Relaxed structures: Sn3Ge2Si7

A uniaxial stress strained Sn3Ge2Si7 along [001]. Positive strain is tensile. Indices refer to the conventional cell of the ordered crystal (Cm). The atoms and the rest of the lattice relaxed, so that the only stress is the imposed one.

Sn3Ge2Si7 (Cm), relaxed in PBEsol (GPAW):
{"group": "Cm", "cell": {"a": 13.405, "b": 4.033, "c": 11.545, "beta": 114.94}, "sites": [["Ge", "2a", 0.1653, 0, 0.2176], ["Ge", "2a", 0.3209, 0.5, 0.5176], ["Si", "2a", 0.0004, 0, 0.2592], ["Si", "2a", 0.1637, 0.5, 0.5686], ["Si", "2a", 0.1711, 0, 0.6852], ["Si", "2a", 0.1781, 0.5, 0.1087], ["Si", "2a", 0.3335, 0, 0.4089], ["Si", "2a", 0.3344, 0.5, 0.0672], ["Si", "2a", 0.4978, 0, 0.374], ["Sn", "2a", 0.0143, 0.5, 0.8927], ["Sn", "2a", 0.3211, 0, 0.9226], ["Sn", "2a", 0.4993, 0.5, 0.7276]]}

Sn3Ge2Si7 (Cm), -1.2% uniaxial strain along [001], relaxed in r2SCAN (VASP):
{"group": "Cm", "cell": {"a": 13.429, "b": 4.061, "c": 11.419, "beta": 114.62}, "sites": [["Ge", "2a", 0.1655, 0, 0.2177], ["Ge", "2a", 0.3214, 0.5, 0.5179], ["Si", "2a", 0.0001, 0, 0.2587], ["Si", "2a", 0.1642, 0.5, 0.5684], ["Si", "2a", 0.1707, 0, 0.6847], ["Si", "2a", 0.1778, 0.5, 0.1089], ["Si", "2a", 0.333, 0, 0.4091], ["Si", "2a", 0.3338, 0.5, 0.067], ["Si", "2a", 0.4978, 0, 0.374], ["Sn", "2a", 0.0144, 0.5, 0.8921], ["Sn", "2a", 0.3216, 0, 0.9229], ["Sn", "2a", 0.4997, 0.5, 0.7285]]}

Sn3Ge2Si7 (Cm), -1.2% uniaxial strain along [001], relaxed in PBEsol (GPAW):
{"group": "Cm", "cell": {"a": 13.416, "b": 4.052, "c": 11.407, "beta": 114.62}, "sites": [["Ge", "2a", 0.1653, 0, 0.2178], ["Ge", "2a", 0.321, 0.5, 0.5176], ["Si", "2a", 0.0003, 0, 0.2593], ["Si", "2a", 0.1637, 0.5, 0.5685], ["Si", "2a", 0.1709, 0, 0.6847], ["Si", "2a", 0.1782, 0.5, 0.1092], ["Si", "2a", 0.3336, 0, 0.4091], ["Si", "2a", 0.3343, 0.5, 0.0671], ["Si", "2a", 0.4978, 0, 0.3739], ["Sn", "2a", 0.0143, 0.5, 0.8928], ["Sn", "2a", 0.3211, 0, 0.9225], ["Sn", "2a", 0.4993, 0.5, 0.7277]]}

Sn3Ge2Si7 (Cm), +1.2% uniaxial strain along [001], relaxed in r2SCAN (VASP):
{"group": "Cm", "cell": {"a": 13.412, "b": 4.032, "c": 11.697, "beta": 115.29}, "sites": [["Ge", "2a", 0.1654, 0, 0.2172], ["Ge", "2a", 0.3213, 0.5, 0.518], ["Si", "2a", 0.0003, 0, 0.2587], ["Si", "2a", 0.1644, 0.5, 0.5688], ["Si", "2a", 0.1711, 0, 0.6854], ["Si", "2a", 0.1774, 0.5, 0.1081], ["Si", "2a", 0.3328, 0, 0.4089], ["Si", "2a", 0.3338, 0.5, 0.0672], ["Si", "2a", 0.4979, 0, 0.3742], ["Sn", "2a", 0.0142, 0.5, 0.8915], ["Sn", "2a", 0.3217, 0, 0.9233], ["Sn", "2a", 0.4998, 0.5, 0.7286]]}

Sn3Ge2Si7 (Cm), +1.2% uniaxial strain along [001], relaxed in PBEsol (GPAW):
{"group": "Cm", "cell": {"a": 13.395, "b": 4.009, "c": 11.684, "beta": 115.21}, "sites": [["Ge", "2a", 0.1653, 0, 0.2175], ["Ge", "2a", 0.3206, 0.5, 0.5176], ["Si", "2a", 0.0005, 0, 0.2591], ["Si", "2a", 0.1636, 0.5, 0.5686], ["Si", "2a", 0.1715, 0, 0.6856], ["Si", "2a", 0.1782, 0.5, 0.1084], ["Si", "2a", 0.3334, 0, 0.4086], ["Si", "2a", 0.3347, 0.5, 0.0675], ["Si", "2a", 0.4979, 0, 0.3743], ["Sn", "2a", 0.0143, 0.5, 0.8929], ["Sn", "2a", 0.3208, 0, 0.9227], ["Sn", "2a", 0.4992, 0.5, 0.7271]]}

Sn3Ge2Si7 (Cm), +2.4% uniaxial strain along [001], relaxed in r2SCAN (VASP):
{"group": "Cm", "cell": {"a": 13.408, "b": 4.014, "c": 11.835, "beta": 115.59}, "sites": [["Ge", "2a", 0.1654, 0, 0.2171], ["Ge", "2a", 0.3211, 0.5, 0.518], ["Si", "2a", 0.0004, 0, 0.2588], ["Si", "2a", 0.1643, 0.5, 0.5688], ["Si", "2a", 0.1714, 0, 0.6856], ["Si", "2a", 0.1774, 0.5, 0.1078], ["Si", "2a", 0.3328, 0, 0.4087], ["Si", "2a", 0.3339, 0.5, 0.0675], ["Si", "2a", 0.4979, 0, 0.3744], ["Sn", "2a", 0.0141, 0.5, 0.8915], ["Sn", "2a", 0.3216, 0, 0.9235], ["Sn", "2a", 0.4998, 0.5, 0.7282]]}

Sn3Ge2Si7 (Cm), +2.4% uniaxial strain along [001], relaxed in PBEsol (GPAW):
{"group": "Cm", "cell": {"a": 13.382, "b": 3.982, "c": 11.822, "beta": 115.39}, "sites": [["Ge", "2a", 0.1654, 0, 0.2175], ["Ge", "2a", 0.3202, 0.5, 0.5174], ["Si", "2a", 0.0006, 0, 0.2591], ["Si", "2a", 0.1632, 0.5, 0.5684], ["Si", "2a", 0.1721, 0, 0.6859], ["Si", "2a", 0.1784, 0.5, 0.1083], ["Si", "2a", 0.3333, 0, 0.4082], ["Si", "2a", 0.3352, 0.5, 0.0682], ["Si", "2a", 0.4981, 0, 0.3745], ["Sn", "2a", 0.0143, 0.5, 0.8937], ["Sn", "2a", 0.3202, 0, 0.9228], ["Sn", "2a", 0.499, 0.5, 0.726]]}

Sn3Ge2Si7 (Cm), +2.4% uniaxial strain along [001], other dimensions held, relaxed in r2SCAN (VASP):
{"group": "Cm", "cell": {"a": 13.477, "b": 4.047, "c": 11.835, "beta": 115.49}, "sites": [["Ge", "2a", 0.1656, 0, 0.2171], ["Ge", "2a", 0.3213, 0.5, 0.5182], ["Si", "2a", 0.0002, 0, 0.2587], ["Si", "2a", 0.1643, 0.5, 0.5688], ["Si", "2a", 0.1709, 0, 0.6856], ["Si", "2a", 0.1774, 0.5, 0.1077], ["Si", "2a", 0.3327, 0, 0.4089], ["Si", "2a", 0.3337, 0.5, 0.0671], ["Si", "2a", 0.4978, 0, 0.3743], ["Sn", "2a", 0.0142, 0.5, 0.8912], ["Sn", "2a", 0.322, 0, 0.9236], ["Sn", "2a", 0.4998, 0.5, 0.7289]]}

Sn3Ge2Si7 (Cm), +2.4% uniaxial strain along [001], other dimensions held, relaxed in PBEsol (GPAW):
{"group": "Cm", "cell": {"a": 13.463, "b": 4.033, "c": 11.822, "beta": 115.46}, "sites": [["Ge", "2a", 0.1654, 0, 0.2172], ["Ge", "2a", 0.3208, 0.5, 0.5178], ["Si", "2a", 0.0004, 0, 0.259], ["Si", "2a", 0.1636, 0.5, 0.5687], ["Si", "2a", 0.1714, 0, 0.6858], ["Si", "2a", 0.178, 0.5, 0.108], ["Si", "2a", 0.3333, 0, 0.4087], ["Si", "2a", 0.3344, 0.5, 0.0674], ["Si", "2a", 0.4979, 0, 0.3742], ["Sn", "2a", 0.0141, 0.5, 0.8924], ["Sn", "2a", 0.3212, 0, 0.9232], ["Sn", "2a", 0.4995, 0.5, 0.7276]]}
